Relaxed structures: Mg2GeSiN4

In Mg2GeSiN4, one N atom in 16 (site 4 of 4) was replaced by C, O or S. All runs used one cell of 32 atoms, in which the atoms and the lattice relaxed.

Mg2GeSiN4 (Pc), relaxed in r2SCAN (VASP):
{"group": "Pc", "cell": {"a": 5.077, "b": 6.531, "c": 5.376, "beta": 90.04}, "sites": [["Ge", "2a", 0.992, 0.3726, 0.43], ["Mg", "2a", 0.0004, 0.1213, 0.9132], ["Mg", "2a", 0.5026, 0.3676, 0.0829], ["N", "2a", 0.089, 0.3898, 0.0973], ["N", "2a", 0.1497, 0.1433, 0.5614], ["N", "2a", 0.587, 0.0902, 0.8882], ["N", "2a", 0.6271, 0.3464, 0.4537], ["Si", "2a", 0.4922, 0.1214, 0.5733]]}

C substituting for N (site 4 of 4) in Mg2GeSiN4 (Pc), 1 in 16, spin-polarized, relaxed in r2SCAN (VASP):
32
Lattice="-5.1271 0.0196 -5.37 5.1274 0.0138 -5.3702 -5.1235 -6.5484 0.0204" pbc="T T T"
N -0.464 -2.516 -8.542
Mg -2.573 -2.386 -8.472
Si -2.516 -5.727 -8.432
N -5.903 -5.578 -8.367
N -3.216 -4.268 -7.77
Ge -5.078 -4.09 -7.653
Mg 0.074 -0.725 -7.629
N -3.046 -0.559 -7.458
N 2.158 -0.579 -7.463
N -5.607 -3.964 -5.878
N -0.438 -4.004 -5.888
Mg -7.7 -4.139 -5.803
Mg -2.544 -4.107 -5.796
Si -2.606 -0.775 -5.753
Si 2.611 -0.793 -5.758
C -0.787 -0.925 -5.677
N -3.272 -2.257 -5.11
N 1.946 -2.274 -5.102
Ge 0.081 -2.454 -4.98
Ge -5.117 -2.419 -4.977
Mg -5.054 -5.67 -4.91
Mg -0.025 -5.742 -4.888
N -2.98 -5.94 -4.757
N -8.185 -5.938 -4.734
N -0.439 -2.568 -3.191
Si -2.518 -5.746 -3.058
Mg -2.549 -2.411 -3.139
N -5.897 -5.592 -3.034
N -3.219 -4.272 -2.434
Ge -5.077 -4.1 -2.304
Mg -0.027 -0.786 -2.233
N -0.775 -0.94 -0.328

C substituting for N (site 4 of 4) in Mg2GeSiN4 (Pc), 1 in 16, spin-polarized, relaxed in PBEsol (VASP):
32
Lattice="-5.1339 0.0202 -5.374 5.1336 0.0144 -5.3737 -5.1299 -6.5701 0.0209" pbc="T T T"
N -0.466 -2.526 -8.548
Mg -2.576 -2.392 -8.474
Si -2.521 -5.744 -8.437
N -5.908 -5.592 -8.37
N -3.221 -4.279 -7.775
Ge -5.085 -4.102 -7.658
Mg 0.071 -0.728 -7.634
N -3.049 -0.558 -7.466
N 2.162 -0.582 -7.47
N -5.615 -3.976 -5.882
N -0.436 -4.014 -5.891
Mg -7.71 -4.153 -5.804
Mg -2.546 -4.12 -5.796
Si -2.607 -0.779 -5.756
Si 2.612 -0.797 -5.761
C -0.788 -0.932 -5.676
N -3.279 -2.267 -5.115
N 1.948 -2.284 -5.105
Ge 0.08 -2.459 -4.984
Ge -5.125 -2.428 -4.982
Mg -0.026 -5.761 -4.894
Mg -5.062 -5.691 -4.916
N -2.982 -5.958 -4.762
N -8.195 -5.955 -4.739
N -0.438 -2.579 -3.191
Si -2.522 -5.762 -3.059
Mg -2.55 -2.417 -3.14
N -5.902 -5.606 -3.031
N -3.225 -4.282 -2.438
Ge -5.084 -4.11 -2.305
Mg -0.028 -0.788 -2.239
N -0.775 -0.946 -0.326

O substituting for N (site 4 of 4) in Mg2GeSiN4 (Pc), 1 in 16, spin-polarized, relaxed in r2SCAN (VASP):
32
Lattice="-5.1418 0.0594 -5.4012 5.0899 -0.0417 -5.3522 -5.0506 -6.5083 -0.0137" pbc="T T T"
N -0.446 -2.545 -8.555
Mg -2.565 -2.395 -8.478
Si -2.524 -5.73 -8.446
N -5.885 -5.562 -8.405
N -3.203 -4.266 -7.785
Ge -5.062 -4.071 -7.69
Mg -0.028 -0.782 -7.564
N -3.107 -0.547 -7.5
N 2.087 -0.63 -7.429
Mg -7.623 -4.1 -5.859
N -0.437 -4.053 -5.906
N -5.524 -3.935 -5.894
O -1.001 -0.527 -5.866
Mg -2.539 -4.103 -5.811
Si -2.65 -0.664 -5.809
Si 2.615 -0.854 -5.745
N -3.182 -2.19 -5.152
N 2.042 -2.362 -5.075
Ge 0.156 -2.509 -5.004
Ge -5.06 -2.371 -5.009
Mg -0.002 -5.763 -4.885
Mg -5.051 -5.676 -4.921
N -2.959 -5.968 -4.788
N -8.171 -5.856 -4.766
N -0.425 -2.592 -3.212
Mg -2.539 -2.39 -3.158
Si -2.484 -5.746 -3.093
N -5.867 -5.572 -3.065
N -3.176 -4.266 -2.469
Ge -5.036 -4.087 -2.337
Mg -0.036 -0.804 -2.255
N -0.732 -0.943 -0.339

O substituting for N (site 4 of 4) in Mg2GeSiN4 (Pc), 1 in 16, spin-polarized, relaxed in PBEsol (VASP):
32
Lattice="-5.1458 0.0541 -5.4067 5.0979 -0.0381 -5.3616 -5.0624 -6.5279 -0.0128" pbc="T T T"
N -0.446 -2.554 -8.569
Si -2.528 -5.744 -8.457
Mg -2.567 -2.403 -8.491
N -5.889 -5.579 -8.41
N -3.21 -4.274 -7.799
Ge -5.07 -4.081 -7.701
Mg -0.02 -0.786 -7.586
N -3.103 -0.556 -7.51
N 2.094 -0.628 -7.443
Mg -7.636 -4.117 -5.864
N -0.441 -4.051 -5.915
N -5.533 -3.954 -5.9
O -0.985 -0.572 -5.859
Mg -2.546 -4.117 -5.818
Si 2.619 -0.853 -5.755
Si -2.653 -0.678 -5.814
N -3.192 -2.206 -5.156
N 2.037 -2.363 -5.088
Ge 0.145 -2.5 -5.013
Ge -5.07 -2.387 -5.015
Mg -0.005 -5.772 -4.896
Mg -5.058 -5.699 -4.926
N -2.964 -5.982 -4.795
N -8.178 -5.879 -4.773
N -0.43 -2.595 -3.218
Mg -2.544 -2.398 -3.158
Si -2.49 -5.761 -3.095
N -5.874 -5.586 -3.064
N -3.185 -4.277 -2.471
Ge -5.046 -4.097 -2.338
Mg -0.034 -0.805 -2.258
N -0.731 -0.947 -0.336

S substituting for N (site 4 of 4) in Mg2GeSiN4 (Pc), 1 in 16, relaxed in r2SCAN (VASP):
32
Lattice="-5.2104 0.0071 -5.4464 5.1891 0.0024 -5.4262 -5.1964 -6.5918 -0.0043" pbc="T T T"
N -0.478 -2.553 -8.718
Si -2.57 -5.757 -8.555
Mg -2.579 -2.408 -8.573
N -6.039 -5.646 -8.469
N -3.287 -4.308 -7.871
Mg 0.145 -0.766 -7.924
Ge -5.168 -4.151 -7.769
N -3.163 -0.56 -7.553
N 2.193 -0.575 -7.551
N -0.597 -4.061 -6.068
N -5.672 -4.015 -5.974
Mg -7.772 -4.18 -5.903
Mg -2.637 -4.121 -5.902
Si -2.829 -0.761 -5.843
Si 2.664 -0.771 -5.83
S -0.688 -1 -5.747
N -3.367 -2.264 -5.187
N 2.072 -2.273 -5.161
Ge -5.234 -2.437 -5.098
Mg -0.075 -5.722 -4.963
Mg -5.046 -5.596 -4.882
N -8.345 -5.99 -4.808
N -3.008 -5.969 -4.817
Ge 0.309 -2.934 -4.833
N -0.519 -2.585 -3.151
Mg -2.6 -2.438 -3.192
Si -2.576 -5.78 -3.098
N -6.016 -5.603 -3.114
N -3.307 -4.307 -2.471
Ge -5.19 -4.116 -2.369
Mg -0.084 -0.768 -2.29
N -0.77 -0.901 -0.343

S substituting for N (site 4 of 4) in Mg2GeSiN4 (Pc), 1 in 16, relaxed in PBEsol (VASP):
32
Lattice="-5.2192 0.017 -5.4398 5.2127 -0.012 -5.4339 -5.1971 -6.6298 0" pbc="T T T"
N -0.471 -2.592 -8.69
Mg -2.587 -2.43 -8.562
Si -2.566 -5.811 -8.542
N -6.015 -5.678 -8.474
Mg 0.18 -0.779 -7.977
N -3.285 -4.347 -7.873
Ge -5.164 -4.194 -7.734
N -3.186 -0.563 -7.567
N 2.22 -0.622 -7.559
N -0.475 -4.08 -5.985
Mg -7.776 -4.222 -5.908
Mg -2.58 -4.153 -5.897
N -5.673 -4.035 -5.95
S -0.73 -0.846 -5.796
Si 2.678 -0.835 -5.835
Si -2.888 -0.729 -5.844
N 2.052 -2.35 -5.167
N -3.347 -2.269 -5.186
Ge -5.224 -2.464 -5.069
Mg -0.098 -5.818 -4.977
Ge 0.215 -2.701 -4.94
N -8.403 -5.997 -4.785
N -2.97 -6.047 -4.831
Mg -4.993 -5.568 -4.814
N -0.453 -2.653 -3.192
Mg -2.571 -2.476 -3.189
Si -2.55 -5.838 -3.103
N -6.029 -5.645 -3.064
N -3.282 -4.351 -2.494
Ge -5.169 -4.146 -2.339
Mg -0.091 -0.802 -2.294
N -0.775 -0.958 -0.343
